Relaxed structures: CdZnS2

In CdZnS2, one Zn atom in 8 was replaced by Al or In. All runs used one cell of 32 atoms, in which the atoms and the lattice relaxed.

CdZnS2 (I-4m2), relaxed in r2SCAN:
{"group": "I-4m2", "cell": {"a": 7.973, "c": 11.27}, "sites": [["Cd", "8i", 0, 0.2464, 0.3768], ["S", "2c", 0, 0.5, 0.25], ["S", "2d", 0, 0.5, 0.75], ["S", "4e", 0, 0, 0.2371], ["S", "8g", 0.2371, 0.2371, 0], ["Zn", "8i", 0, 0.2501, 0.875]]}

CdZnS2 (I-4m2), relaxed in r2SCAN+rVV10:
{"group": "I-4m2", "cell": {"a": 7.939, "c": 11.22}, "sites": [["Cd", "8i", 0, 0.246, 0.377], ["S", "2c", 0, 0.5, 0.25], ["S", "2d", 0, 0.5, 0.75], ["S", "4e", 0, 0, 0.2369], ["S", "8g", 0.237, 0.237, 0], ["Zn", "8i", 0, 0.2505, 0.8748]]}

Al substituting for Zn in CdZnS2 (I-4m2), 1 in 8, relaxed in r2SCAN:
32
Lattice="5.6693 0.0025 5.6693 5.6574 0 -5.6574 0.0025 11.3114 0.0025" pbc="T T T"
Zn 4.265 9.865 -4.225
S 5.645 11.309 -2.977
S 5.672 5.645 -2.677
Cd 4.267 1.393 -1.391
Zn 7.072 4.265 -1.372
Zn 4.252 7.068 -1.406
Zn 1.433 9.865 -1.392
Cd 7.039 9.916 -1.405
S 8.674 0.042 -0.033
S 5.655 2.974 -0.002
S 2.981 5.645 0.014
S 8.348 5.668 0.015
S 5.67 8.347 0.013
S 2.68 11.309 -0.012
Zn 1.414 1.363 1.414
Cd 7.05 1.426 1.393
Zn 4.286 4.265 1.414
Cd 9.92 4.288 1.416
Cd 1.401 7.05 1.401
Zn 7.086 7.086 1.429
Cd 4.252 9.916 1.382
S 5.673 5.668 2.691
S 8.497 2.822 2.84
S 2.84 8.489 2.84
S 8.494 8.491 2.837
S 2.883 2.776 2.883
S 5.624 0.042 3.017
Al 4.256 1.424 4.256
Cd 7.074 4.288 4.262
Cd 4.274 7.047 4.274
S 5.632 2.652 5.632
S 5.668 8.627 5.668

Al substituting for Zn in CdZnS2 (I-4m2), 1 in 8, relaxed in PBEsol:
32
Lattice="5.626 -0.0019 5.626 5.6112 0 -5.6112 -0.0019 11.2267 -0.0019" pbc="T T T"
Zn 4.223 9.787 -4.189
S 5.597 11.223 -2.952
S 2.806 2.799 -2.805
S 5.621 5.604 -2.66
Cd 4.233 1.379 -1.379
Zn 7.016 4.226 -1.371
Zn 4.212 7.018 -1.399
Zn 1.422 9.787 -1.388
Cd 6.981 9.839 -1.397
S 8.596 0.026 -0.017
S 5.608 2.947 -0.003
S 2.951 5.604 0.01
S 8.281 5.622 0.014
S 5.623 8.286 0.011
S 2.66 11.223 -0.014
Zn 1.407 1.359 1.407
Cd 6.994 1.418 1.383
Zn 4.24 4.226 1.405
Cd 9.837 4.253 1.404
Cd 1.387 6.995 1.387
Zn 7.03 7.032 1.419
Cd 4.214 9.839 1.37
S 5.625 5.622 2.67
S 2.845 2.769 2.845
S 2.817 8.42 2.817
S 8.427 8.418 2.816
S 5.595 0.026 2.985
Al 4.221 1.413 4.221
Cd 7.015 4.253 4.226
Cd 4.24 6.99 4.24
S 5.601 2.639 5.601
S 5.623 8.554 5.623

Al substituting for Zn in CdZnS2 (I-4m2), 1 in 8, relaxed in r2SCAN+rVV10:
32
Lattice="5.6439 0.0029 5.6439 5.6321 0 -5.6321 0.0029 11.2555 0.0029" pbc="T T T"
Zn 4.244 9.814 -4.204
S 5.62 11.255 -2.967
S 5.647 5.618 -2.662
Cd 4.249 1.384 -1.383
Zn 7.043 4.24 -1.369
Zn 4.231 7.035 -1.401
Zn 1.428 9.814 -1.388
Cd 7.005 9.87 -1.396
S 8.637 0.037 -0.03
S 5.629 2.961 -0.003
S 2.971 5.618 0.015
S 8.308 5.64 0.014
S 5.645 8.304 0.013
S 2.665 11.255 -0.012
Zn 1.409 1.362 1.409
Cd 7.015 1.413 1.383
Zn 4.263 4.24 1.411
Cd 9.877 4.271 1.409
Cd 1.393 7.014 1.393
Zn 7.056 7.052 1.424
Cd 4.236 9.87 1.373
S 5.647 5.64 2.675
S 8.457 2.808 2.825
S 2.828 8.45 2.828
S 8.457 8.45 2.825
S 2.868 2.765 2.868
S 5.602 0.037 3.005
Al 4.24 1.417 4.24
Cd 7.041 4.271 4.245
Cd 4.256 7.01 4.256
S 5.611 2.641 5.611
S 5.643 8.586 5.643

In substituting for Zn in CdZnS2 (I-4m2), 1 in 8, relaxed in r2SCAN:
32
Lattice="5.7035 -0.0524 5.7035 5.6645 0 -5.6645 -0.0524 11.3755 -0.0524" pbc="T T T"
Zn 4.232 9.879 -4.22
S 5.641 11.352 -2.997
S 2.823 8.47 -2.841
S 5.623 5.717 -2.703
Cd 4.256 1.393 -1.409
Zn 7.012 4.31 -1.433
Zn 4.229 7.11 -1.436
Zn 1.444 9.879 -1.433
Cd 7.011 9.914 -1.419
S 5.663 2.972 -0.001
S 8.352 5.649 -0.003
S 2.961 5.717 -0.041
S 5.658 8.325 -0.006
S -0.02 8.657 -0.02
S 2.667 11.352 -0.023
S 0.075 2.784 0.075
S 8.567 11.19 0.12
Zn 4.231 4.31 1.348
Cd 4.245 9.914 1.346
Zn 1.416 1.399 1.416
Cd 7.064 1.393 1.4
Cd 9.922 4.277 1.433
Cd 1.381 7.078 1.381
Zn 7.081 7.059 1.417
S 2.678 3 2.678
S 5.661 5.649 2.688
S 2.825 8.504 2.825
S 8.522 2.787 2.857
S 5.784 11.19 2.902
In 4.216 1.402 4.216
Cd 7.098 4.277 4.258
Cd 4.263 7.063 4.263

In substituting for Zn in CdZnS2 (I-4m2), 1 in 8, relaxed in PBEsol:
32
Lattice="5.659 -0.0433 5.659 5.6228 0 -5.6228 -0.0433 11.2828 -0.0433" pbc="T T T"
Zn 4.202 9.797 -4.186
S 5.6 11.259 -2.968
S 2.8 2.815 -2.823
S 2.804 8.403 -2.819
S 5.59 5.671 -2.681
Cd 4.228 1.384 -1.394
Zn 6.972 4.27 -1.42
Zn 4.2 7.056 -1.422
Zn 1.437 9.797 -1.421
Cd 6.963 9.837 -1.407
S 5.622 2.95 -0.001
S 8.295 5.61 0
S 2.942 5.671 -0.033
S 5.619 8.266 -0.003
S -0.018 8.586 -0.018
S 2.655 11.259 -0.023
S 0.087 2.775 0.087
S 8.504 11.113 0.115
Zn 4.203 4.27 1.349
Cd 4.216 9.837 1.34
Zn 1.408 1.378 1.408
Cd 7.011 1.391 1.389
Cd 9.849 4.255 1.428
Cd 1.372 7.023 1.372
Zn 7.034 7.012 1.411
S 2.673 2.965 2.673
S 5.623 5.61 2.672
S 2.808 8.438 2.808
S 5.738 11.113 2.881
In 4.197 1.41 4.197
Cd 7.051 4.255 4.227
Cd 4.235 7.008 4.235

In substituting for Zn in CdZnS2 (I-4m2), 1 in 8, relaxed in r2SCAN+rVV10:
32
Lattice="5.6779 -0.0575 5.6779 5.6367 0 -5.6367 -0.0575 11.3243 -0.0575" pbc="T T T"
Zn 4.208 9.831 -4.199
S 5.61 11.3 -2.986
S 2.807 8.43 -2.83
S 5.592 5.689 -2.691
Cd 4.233 1.386 -1.404
Zn 6.977 4.287 -1.429
Zn 4.205 7.079 -1.432
Zn 1.437 9.831 -1.429
Cd 6.972 9.871 -1.413
S 5.634 2.958 -0.003
S 8.309 5.62 -0.005
S 2.946 5.689 -0.044
S 5.63 8.283 -0.007
S -0.022 8.619 -0.022
S 2.651 11.3 -0.026
S 0.071 2.767 0.071
S 8.527 11.134 0.121
Zn 4.208 4.287 1.34
Cd 4.224 9.871 1.336
Zn 1.409 1.39 1.409
Cd 7.025 1.383 1.389
Cd 9.873 4.254 1.421
Cd 1.37 7.041 1.37
Zn 7.048 7.027 1.412
S 2.661 2.988 2.661
S 5.632 5.62 2.672
S 8.48 2.769 2.843
S 2.809 8.465 2.809
S 5.758 11.134 2.89
In 4.19 1.391 4.19
Cd 7.058 4.254 4.237
Cd 4.241 7.028 4.241
